IrCo2Ni (Pmm2)

This crystal was derived from RhCo2Ni (Pmm2; itself made from Co by substitution) by replacing Rh by Ir.

The geometry is from PBE (GPAW, 650 eV cutoff) under symmetry constraints. Single-point runs followed with r2SCAN (VASP). Values from the machine-learned potential PET-OMat-S follow a separate relaxation.

Computing times, on virtual CPUs of a shared server
Method | k-points | One run
PBE (GPAW) | 15×10×9 | 2.9 min on 8 CPUs
r2SCAN (VASP) | 15×10×9 | not given
PET-OMat-S | n/a | under 1 s on 1 CPU
One run is the wall time to compute the 4-atom cell from scratch, at fixed geometry with those k-points, plus any analysis of its bands, orbitals and charges, which differs between methods.

The density of states is a broadened average over interpolated bands, and can be 20% or more from the value at the Fermi level itself. The Fermi velocity is from interpolated bands, which at times puts it 10 to 20% too low. The spins were started parallel, and another order may lie lower.

The crystal is orthorhombic (Pmm2). Its primitive cell in extended XYZ format, in Å:
4
Lattice="0 0 2.6085 4.1566 0 0 0 4.427 0" pbc="T T T"
Co 0 3.648 1.304
Co 0 1.497 0
Ni 2.078 2.962 0
Ir 2.078 0.747 1.304

Property | PBE | PET-OMat-S | r2SCAN
Formation energy (eV/atom) | 0.014 | 0.016 | n/a
Spin moment per atom (μB) | 1.11 | n/a | 1.27
Volume per atom (Å³) | 12.00 | 11.92 | n/a
Bulk modulus (GPa) | n/a | 188 | n/a
Density of states at E_F (states/eV per atom) | 1.06 | n/a | 0.80
Mean Fermi velocity (10⁵ m/s) | 2.6 | n/a | 3.1

It has no band gap in PBE, and the states at the Fermi level are mainly Co d, Ni d and Ir d.

At 0 K, PET-OMat-S finds no imaginary vibration in a supercell of 64 atoms.